Crystal record: NbMo (Fd-3m)

NbMo was derived from VMo (Fd-3m) by replacing V by Nb.

Our DFT code relaxed the cell in r2SCAN, with our DFT code's soft PAW datasets, plane waves to 500 eV, Gaussian smearing of 0.1 eV. A copy was also relaxed with the hybrid HSE06 (our DFT code).

Computing times, on virtual CPUs of a shared AMD EPYC server
Method | k-points | One run
r2SCAN (our DFT code) | 10×10×10 | 20 s on 1 CPU
r2SCAN-L (VASP) | 10×10×10 | not given
LAK (VASP) | 10×10×10 | not given
HSE06 (our DFT code) | 8×8×8 | 21 s on 4 CPUs
HSE03 (our DFT code) | 8×8×8 | 21 s on 4 CPUs
One run is the wall time to compute the 4-atom cell from scratch, at fixed geometry with those k-points, plus any analysis of its bands, orbitals and charges, which differs between methods.

The plasma energy is the unscreened one, from the bands' slopes on the Fermi surface, which was sampled on a fine grid of its own, and not on the k-mesh. It is not the plasmon's energy, which is shifted by transitions between bands. Among metals that have been measured, Drude fits to optical data mostly come within 10% of such values for simple and noble metals. They are up to about 40% lower for transition metals and their compounds, and lower still for strongly correlated ones. The resistivity is only the part that phonons cause in a perfect, ordered crystal, by the Boltzmann equation with harmonic phonons and no thermal expansion. ABINIT's is scaled to our DFT code's PBEsol plasma energy. In tests, half of 74 compounds measured 1.1 to 2 times r2SCAN's value, or 1.2 to 2.1 times PBEsol's, in part from their defects. A quarter measured more, carbides often several times as much, and a few about a third less than was computed. HSE06 tends to make a metal's bands too wide and its moments too large, so a GGA is often nearer to measurement.

The crystal is cubic (Fd-3m). Its primitive cell in fractional coordinates:
a, b, c = 4.548, 4.548, 4.548 Å; α, β, γ = 60°, 60°, 60°
Nb 0.75 0.75 0.75
Nb 0.5 0.5 0.5
Mo 0 0 0
Mo 0.25 0.25 0.25

Property | Method and value
Formation energy (eV/atom) | r2SCAN gives −0.085, HSE06 gives −0.086
Volume per atom (Å³) | r2SCAN gives 16.63, HSE06 gives 16.36
Resistivity from phonons at 300 K (mean over directions), in μΩ cm | r2SCAN gives 5.33
Drude plasma energy (mean over directions), in eV | r2SCAN gives 8.30

It has no band gap in r2SCAN, and the states at the Fermi level are mainly Nb d and Mo d. It has none in HSE06 or HSE03 either.

A sample of this composition has been made, with a cell that fits Im-3m (Goud, 2023).

At 0 K, r2SCAN finds no imaginary vibration in a supercell of 256 atoms.